Relaxed structures: Cu2ZnSnSe4

In Cu2ZnSnSe4, one Se atom in 20 was replaced by Te or I. All runs used one cell of 40 atoms, in which the atoms and the lattice relaxed.

Cu2ZnSnSe4 (I-42m), relaxed in PBE:
{"group": "I-42m", "cell": {"a": 5.768, "c": 11.526}, "sites": [["Cu", "4d", 0, 0.5, 0.25], ["Se", "8i", 0.2395, 0.2395, 0.8643], ["Sn", "2b", 0, 0, 0.5], ["Zn", "2a", 0, 0, 0]]}

Te substituting for Se in Cu2ZnSnSe4 (I-42m), 1 in 20, relaxed in PBE:
40
Lattice="-2.9009 5.7844 8.6836 8.68 5.7832 2.8877 -8.682 5.787 -2.8893" pbc="T T T"
Cu -2.869 2.919 0
Sn -5.791 5.779 0.001
Cu -2.92 8.709 0.002
Zn -0.001 11.566 0
Se -4.406 10.016 1.415
Se 1.382 9.998 1.382
Se -4.268 4.222 1.499
Te 1.526 4.17 1.525
Se -7.294 7.321 1.543
Se -1.532 7.384 1.501
Se 4.306 7.392 1.496
Zn -2.901 5.801 2.883
Cu -5.794 8.679 2.904
Cu -0.005 8.685 2.887
Sn -2.893 11.559 2.917
Cu -0.083 2.802 2.981
Zn 2.962 5.881 2.96
Se -1.55 4.216 4.284
Se 7.272 7.326 4.28
Se -4.286 7.353 4.285
Se 1.496 7.388 4.301
Se -7.196 9.996 4.389
Se -1.383 9.993 4.411
Se -4.408 13.134 4.4
Sn -0.007 5.769 5.761
Cu -2.893 8.674 5.786
Cu 2.918 8.694 5.779
Zn -5.799 11.554 5.765
Zn -0.014 11.556 5.811
Cu -2.93 14.478 5.793
Se -4.41 10.005 7.146
Se 1.413 10 7.161
Se -7.155 13.108 7.182
Se -1.401 13.161 7.156
Se -1.508 7.322 7.271
Cu 0.076 8.586 8.598
Sn -2.961 11.632 8.627
Sn 2.888 11.578 8.684
Cu -0.017 14.468 8.678
Se 4.377 10.006 10.192

I substituting for Se in Cu2ZnSnSe4 (I-42m), 1 in 20, spin-polarized, relaxed in PBE:
40
Lattice="-2.8931 5.7861 8.7146 8.7212 5.7863 2.9187 -8.7202 5.7842 -2.9173" pbc="T T T"
Cu -2.905 2.916 -0.011
Sn -5.807 5.765 -0.012
Cu -2.908 8.712 0.004
Zn 0.004 11.551 0.002
Se -4.395 10.02 1.431
Se 1.394 10.002 1.395
Se -4.295 4.213 1.505
I 1.54 4.22 1.538
Se -7.294 7.316 1.544
Se 4.316 7.391 1.502
Se -1.563 7.421 1.564
Zn -2.929 5.791 2.887
Cu -5.801 8.683 2.909
Cu -0.002 8.707 2.907
Sn -2.877 11.57 2.947
Cu -0.154 2.674 3.071
Zn 3.1 5.977 3.113
Se -1.54 4.229 4.282
Se 7.302 7.328 4.29
Se -4.297 7.35 4.292
Se 1.496 7.4 4.33
Se -7.207 9.998 4.392
Se -1.374 10.001 4.445
Se -4.411 13.14 4.415
Sn 0.003 5.758 5.791
Cu -2.904 8.672 5.792
Cu 2.929 8.685 5.824
Zn -5.815 11.548 5.762
Zn 0.017 11.554 5.829
Cu -2.908 14.47 5.802
Se -4.451 9.962 7.135
Se 1.424 10.004 7.209
Se -7.142 13.102 7.218
Se -1.336 13.201 7.156
Se -1.518 7.32 7.289
Sn -3.074 11.754 8.537
Cu 0.179 8.448 8.559
Sn 2.927 11.569 8.728
Cu 0.006 14.487 8.713
Se 4.429 10.006 10.236
